Crystal record: SnSi7C2 (Cm)

The starting structure is that of Si (Fd-3m), with 1/10 of the Si replaced by Sn and 1/5 of the Si replaced by C in one ordered arrangement.

How was it computed?
We optimised the atoms and lattice with plane-wave r2SCAN in VASP, keeping the symmetry. For comparison we relaxed it with the machine-learned potential MACE-MPA-0.

Computing times, on virtual CPUs of a shared Intel Xeon server
Method | k-points | One run
r2SCAN (VASP) | 8×8×8 | not given
r2SCAN (GPAW) | 8×8×8 | 14 min on 8 CPUs
mBEEF (VASP) | 8×8×8 | not given
HSE06 (VASP) | 8×8×8 | not given
MACE-MPA-0 | n/a | under 1 s on 1 CPU
One run is the wall time to compute the 10-atom cell from scratch, at fixed geometry with those k-points, plus any analysis of its bands, orbitals and charges, which differs between methods. HSE06 (VASP) takes its exact exchange from every second k-point along each axis.

The formation energy's elemental references include diamond-cubic C. The density of states is a broadened average over interpolated bands, and can be 20% or more from the value at the Fermi level itself.

What does the calculation predict?
Formation energy (eV/atom): r2SCAN gives 0.241, MACE-MPA-0 gives 0.257
Volume per atom (Å³): r2SCAN gives 16.97, MACE-MPA-0 gives 17.26
Bulk modulus (GPa): MACE-MPA-0 gives 88
Density of states at E_F (states/eV per atom): r2SCAN gives 0.03

It has no band gap in r2SCAN, and the states at the Fermi level are mainly Si p.

What is known of its stability?
At 0 K, MACE-MPA-0 finds no imaginary vibration in a supercell of 40 atoms. In r2SCAN it is unstable against its elements.

Where are the atoms?
The crystal is monoclinic (Cm). Its primitive cell in POSCAR format:
SnSi7C2
1.0
1.0472 -3.4696 0
5.2133 3.4664 0.0025
1.1249 2.2324 7.8135
C Si Sn
2 7 1
Direct
0.0134 0.2852 0.7416
0.1903 0.847 0.5335
0.0278 0.5226 0.5331
0.5959 0.0484 0.1435
0.5796 0.2934 0.8658
0.1949 0.0675 0.3222
0.7926 0.6366 0.9486
0.4074 0.436 0.3789
0.394 0.6761 0.1119
0.8041 0.9372 0.6711